Relaxed structures: ZrTa2Si6

One point defect at a time was put into ZrTa2Si6: Si vacancy (10-fold site); Zr vacancy; Ta vacancy. The perfect cell has 36 atoms. Its lattice was held, and the atoms relaxed.

A neutral Si vacancy (10-fold site) in ZrTa2Si6 (C222), 36-atom cell, relaxed in PBE (VASP):
35
Lattice="-4.8842 0 -6.6979 4.8842 0 -6.6979 -4.8842 -8.3969 0" pbc="T T T"
Si -3.615 -4.893 -11.157
Si -3.711 -7.735 -11.084
Si -1.276 -3.518 -11.136
Si -1.145 -0.683 -11.122
Si -5.989 -7.745 -8.969
Si -1.24 -4.898 -8.963
Ta -3.645 -6.249 -8.938
Si -3.578 -3.534 -8.95
Si 1.269 -3.34 -8.914
Ta -1.247 -2.122 -8.922
Si -4.877 -7.104 -6.755
Zr -7.337 -8.372 -6.701
Si -0.013 -7.104 -6.68
Si -7.336 -5.516 -6.705
Si -2.445 -5.513 -6.699
Zr -4.884 -4.19 -6.696
Zr 0.004 -4.205 -6.703
Si -2.438 -2.863 -6.673
Si 2.446 -2.863 -6.717
Si -4.873 -1.311 -6.704
Zr 2.399 -0.028 -6.748
Si -0.065 -1.343 -6.639
Si -3.699 -7.704 -4.451
Ta -6.089 -6.299 -4.493
Ta -1.249 -6.299 -4.472
Ta -3.671 -2.09 -4.47
Ta 1.225 -2.101 -4.451
Si -3.612 -4.856 -4.413
Si -1.266 -3.531 -4.438
Si -1.218 -0.703 -4.427
Si -6.137 -7.743 -2.297
Si -1.282 -4.898 -2.252
Si 1.181 -0.658 -2.266
Ta -3.663 -6.304 -2.228
Ta -1.129 -2.143 -2.237

A neutral Zr vacancy in ZrTa2Si6 (C222), 36-atom cell, relaxed in PBE (VASP):
{"group": "F222", "cell": {"a": 9.768, "b": 13.396, "c": 16.794}, "sites": [["Si", "8g", 0, 0, 0.1713], ["Si", "8g", 0, 0, 0.3315], ["Si", "16k", 0.1161, 0.1619, 0.539], ["Si", "16k", 0.1186, 0.1671, 0.2091], ["Si", "16k", 0.1192, 0.1688, 0.7082], ["Si", "16k", 0.1312, 0.1691, 0.0395], ["Si", "16k", 0.242, 0.0012, 0.4252], ["Ta", "16k", 0.126, 0.169, 0.3742], ["Ta", "16k", 0.1295, 0.1659, 0.8759], ["Zr", "4a", 0, 0, 0], ["Zr", "8i", 0.25, 0.0007, 0.75]]}

A neutral Ta vacancy in ZrTa2Si6 (C222), 36-atom cell, relaxed in PBE (VASP):
{"group": "C2", "cell": {"a": 9.768, "b": 13.396, "c": 9.714, "beta": 120.19}, "sites": [["Si", "4c", 0.0797, 0.5759, 0.1545], ["Si", "4c", 0.0894, 0.0812, 0.6691], ["Si", "4c", 0.0901, 0.0807, 0.1693], ["Si", "4c", 0.0901, 0.5815, 0.6705], ["Si", "4c", 0.1582, 0.2536, 0.0839], ["Si", "4c", 0.1705, 0.9185, 0.331], ["Si", "4c", 0.1707, 0.4184, 0.3311], ["Si", "4c", 0.1708, 0.7497, 0.5924], ["Si", "4c", 0.1735, 0.4186, 0.8316], ["Si", "4c", 0.1739, 0.7508, 0.0938], ["Si", "4c", 0.1751, 0.2507, 0.5956], ["Si", "4c", 0.176, 0.9191, 0.835], ["Ta", "2a", 0, 0.9161, 0], ["Ta", "2b", 0, 0.417, 0.5], ["Ta", "2b", 0, 0.9166, 0.5], ["Ta", "4c", 0.2474, 0.0844, 0.9997], ["Ta", "4c", 0.2475, 0.5839, 0.497], ["Zr", "4c", 0.0015, 0.249, 0.2541], ["Zr", "4c", 0.0053, 0.7508, 0.7547]]}
